Relaxed structures: Sc2InGaO6

In Sc2InGaO6, every O atom was replaced by S or Se. Each began in the structure of Sc2InGaO6, and the atoms and the lattice relaxed within its symmetry.

Sc2InGaS6 (R3), relaxed in PBEsol (VASP):
{"group": "R3", "cell": {"a": 6.391, "c": 17.231}, "sites": [["Ga", "3a", 0, 0, 0.8466], ["In", "3a", 0, 0, 0.6437], ["S", "9b", 0.0367, 0.674, 0.4203], ["S", "9b", 0.0393, 0.3486, 0.9162], ["Sc", "3a", 0, 0, 0.1496], ["Sc", "3a", 0, 0, 0.3505]]}

Sc2InGaSe6 (R3), relaxed in PBEsol (VASP):
{"group": "R3", "cell": {"a": 6.724, "c": 18.085}, "sites": [["Ga", "3a", 0, 0, 0.8441], ["In", "3a", 0, 0, 0.6447], ["Sc", "3a", 0, 0, 0.1517], ["Sc", "3a", 0, 0, 0.3493], ["Se", "9b", 0.0332, 0.6723, 0.4199], ["Se", "9b", 0.0391, 0.3486, 0.9168]]}
